Relaxed structures: ZnSnAs2

In ZnSnAs2, one As atom in 16 was replaced by P or S. All runs used one cell of 32 atoms, in which the atoms and the lattice relaxed.

P substituting for As in ZnSnAs2 (I-42d), 1 in 16, relaxed in r2SCAN:
32
Lattice="5.8557 -5.859 0.0004 5.8557 5.859 0.0004 0.0009 -5.859 11.7138" pbc="T T T"
Sn 2.939 -2.915 0.018
Zn 5.85 -0.006 0.024
As 4.543 -4.385 1.481
As 7.176 -1.484 1.484
As 1.324 -1.449 1.473
As 4.512 1.472 1.475
Sn 8.785 0 2.923
Zn 5.852 2.937 2.933
Zn 5.913 -2.981 2.993
Sn 2.91 0.019 2.953
P 7.32 -4.307 4.393
As 4.399 -1.598 4.39
As 10.241 -1.598 4.396
As 7.32 1.601 4.393
Sn 5.874 -5.84 5.833
Zn 8.726 -2.981 5.793
Zn 2.932 -2.922 5.853
Sn 5.855 0 5.863
As 7.461 -7.308 7.313
As 4.272 -4.387 7.311
As 10.097 -4.385 7.306
As 7.463 -1.484 7.303
Sn 5.845 -8.774 8.767
Zn 2.934 -5.865 8.762
Zn 8.784 -5.846 8.792
Sn 5.864 -2.927 8.794
As 4.393 -7.178 10.25
As 1.462 -4.526 10.223
As 4.393 -1.324 10.25
As 7.323 -4.526 10.277
Zn 5.856 -11.705 11.709
Sn 8.776 -8.786 11.707

P substituting for As in ZnSnAs2 (I-42d), 1 in 16, relaxed in PBEsol:
32
Lattice="5.8369 -5.8404 0.0023 5.8369 5.8404 0.0023 0.0046 -5.8404 11.6686" pbc="T T T"
Sn 2.93 -2.906 0.021
Zn 5.83 -0.007 0.028
As 4.544 -4.369 1.478
As 7.138 -1.481 1.482
As 1.304 -1.443 1.468
As 4.511 1.47 1.47
Sn 2.903 0.018 2.942
Sn 8.757 -0.001 2.913
Zn 5.834 2.927 2.924
Zn 5.9 -2.976 2.988
P 7.298 -4.284 4.379
As 4.388 -1.607 4.373
As 10.207 -1.607 4.384
As 7.298 1.61 4.379
Sn 5.856 -5.822 5.812
Zn 8.696 -2.976 5.769
Zn 2.925 -2.913 5.831
Sn 5.838 -0.001 5.844
As 7.454 -7.283 7.287
As 4.247 -4.371 7.284
As 10.052 -4.369 7.279
As 7.458 -1.481 7.275
Sn 5.829 -8.746 8.734
Zn 2.929 -5.848 8.727
Zn 8.759 -5.826 8.761
Sn 5.85 -2.918 8.763
As 4.382 -7.14 10.212
As 1.461 -4.525 10.182
As 7.303 -4.525 10.242
As 4.382 -1.304 10.212
Zn 5.841 -11.666 11.665
Sn 8.751 -8.758 11.663

S substituting for As in ZnSnAs2 (I-42d), 1 in 16, relaxed in r2SCAN:
32
Lattice="5.8789 -5.8752 -0.0124 5.8789 5.8752 -0.0124 -0.025 -5.8752 11.7482" pbc="T T T"
Sn 2.962 -2.934 0.02
Zn 0.004 0.003 0.001
As 4.578 1.497 1.428
As 4.574 -4.413 1.49
As 7.217 -1.492 1.452
As 1.349 -1.445 1.477
Sn 3.001 0.012 2.919
Sn 8.802 0.006 2.908
Zn 5.894 2.953 2.916
Zn 5.903 -2.929 2.954
S 7.339 -4.297 4.39
As 4.426 -1.624 4.429
As 10.252 -1.624 4.352
As 7.339 1.606 4.39
Zn 8.775 -2.929 5.826
Sn 5.799 -5.863 5.873
Zn 2.906 -2.923 5.877
Sn 5.877 0.006 5.872
As 7.45 -7.32 7.316
As 10.104 -4.413 7.29
As 7.462 -1.492 7.328
As 4.222 -4.378 7.364
Sn 5.838 -8.81 8.773
Zn 2.913 -5.897 8.808
Zn 8.795 -5.872 8.792
Sn 5.862 -2.945 8.825
As 4.387 -7.213 10.27
As 1.431 -4.552 10.256
As 7.344 -4.552 10.284
As 4.387 -1.325 10.27
Zn 5.862 -5.897 11.733
Sn 2.912 -2.945 11.716

S substituting for As in ZnSnAs2 (I-42d), 1 in 16, relaxed in PBEsol:
32
Lattice="5.8571 -5.8572 -0.0046 5.8571 5.8572 -0.0046 -0.0094 -5.8572 11.693" pbc="T T T"
Sn 2.956 -2.92 0.026
Zn 5.858 -0.025 0.01
As 4.569 1.504 1.434
As 4.579 -4.394 1.488
As 7.175 -1.493 1.462
As 1.323 -1.437 1.467
Sn 2.993 0 2.9
Sn 8.775 0.007 2.9
Zn 5.88 2.943 2.916
Zn 5.895 -2.936 2.964
As 10.222 -1.628 4.343
S 7.318 -4.3 4.379
As 4.414 -1.628 4.416
As 7.318 1.613 4.379
Zn 2.899 -2.914 5.847
Zn 8.741 -2.936 5.794
Sn 5.785 -5.857 5.863
Sn 5.861 0.007 5.858
As 7.456 -7.294 7.296
As 4.21 -4.354 7.328
As 10.056 -4.394 7.271
As 7.46 -1.493 7.296
Sn 5.823 -8.777 8.736
Zn 2.921 -5.883 8.753
Zn 8.772 -5.845 8.771
Sn 5.858 -2.934 8.798
As 4.385 -7.166 10.228
As 1.443 -4.549 10.192
As 4.385 -1.301 10.228
As 7.326 -4.549 10.264
Zn 5.854 -11.703 11.68
Sn 2.911 -2.934 11.658
